Relaxed structures: Hf2SSe2Te

Shear strain was applied to Hf2SSe2Te between [11-20] and [0001]. The strain is the decrease of the right angle between them, in hundredths of a radian. Indices refer to the conventional cell of the ordered crystal (P3m1). Only the atoms relaxed in the strained cells.

Hf2SSe2Te (P3m1), +1.12% shear strain between [11-20] and [0001], relaxed in r2SCAN+D3(BJ):
6
Lattice="1.884 0.0106 3.2631 1.884 0.0106 -3.2631 0.0703 12.5929 0" pbc="T T T"
Hf 1.917 6.525 -1.088
Hf 1.956 12.431 -1.087
Te 0.042 4.646 -0.001
S 0.079 11.073 0.001
Se 1.878 1.413 1.088
Se 1.909 8.029 1.087

Hf2SSe2Te (P3m1), +1.12% shear strain between [11-20] and [0001], relaxed in PBE+D3(BJ):
6
Lattice="1.8564 0.0104 3.2153 1.8564 0.0104 -3.2153 0.0693 12.3745 0" pbc="T T T"
Hf 1.886 6.407 -1.072
Hf 1.93 12.222 -1.072
Te 0.038 4.478 0
S 0.081 10.829 0
Se 1.854 1.465 1.072
Se 1.878 7.952 1.072

Hf2SSe2Te (P3m1), +2.25% shear strain between [11-20] and [0001], relaxed in r2SCAN+D3(BJ):
6
Lattice="1.884 0.0213 3.2631 1.884 0.0213 -3.2631 0.1413 12.5929 0" pbc="T T T"
Hf 1.951 6.535 -1.089
Hf 2.029 12.442 -1.087
Te 0.084 4.647 -0.002
S 0.159 11.073 0.001
Se 1.872 1.423 1.089
Se 1.935 8.039 1.087

Hf2SSe2Te (P3m1), +2.25% shear strain between [11-20] and [0001], relaxed in PBE+D3(BJ):
6
Lattice="1.8564 0.0209 3.2153 1.8564 0.0209 -3.2153 0.1392 12.3745 0" pbc="T T T"
Hf 1.917 6.417 -1.073
Hf 2.004 12.233 -1.071
Te 0.077 4.478 -0.001
S 0.163 10.83 0.001
Se 1.851 1.475 1.073
Se 1.901 7.962 1.071

Hf2SSe2Te (P3m1), +3.38% shear strain between [11-20] and [0001], relaxed in r2SCAN+D3(BJ):
6
Lattice="1.884 0.0319 3.2631 1.884 0.0319 -3.2631 0.2122 12.5929 0" pbc="T T T"
Hf 1.981 6.545 -1.09
Hf 2.105 12.454 -1.086
Te 0.123 4.646 -0.002
S 0.243 11.075 0.002
Se 1.87 1.435 1.09
Se 1.957 8.049 1.086

Hf2SSe2Te (P3m1), +3.38% shear strain between [11-20] and [0001], relaxed in PBE+D3(BJ):
6
Lattice="1.8564 0.0314 3.2153 1.8564 0.0314 -3.2153 0.2091 12.3745 0" pbc="T T T"
Hf 1.946 6.427 -1.072
Hf 2.081 12.244 -1.071
Te 0.113 4.477 -0.001
S 0.246 10.831 0
Se 1.85 1.486 1.073
Se 1.921 7.971 1.072
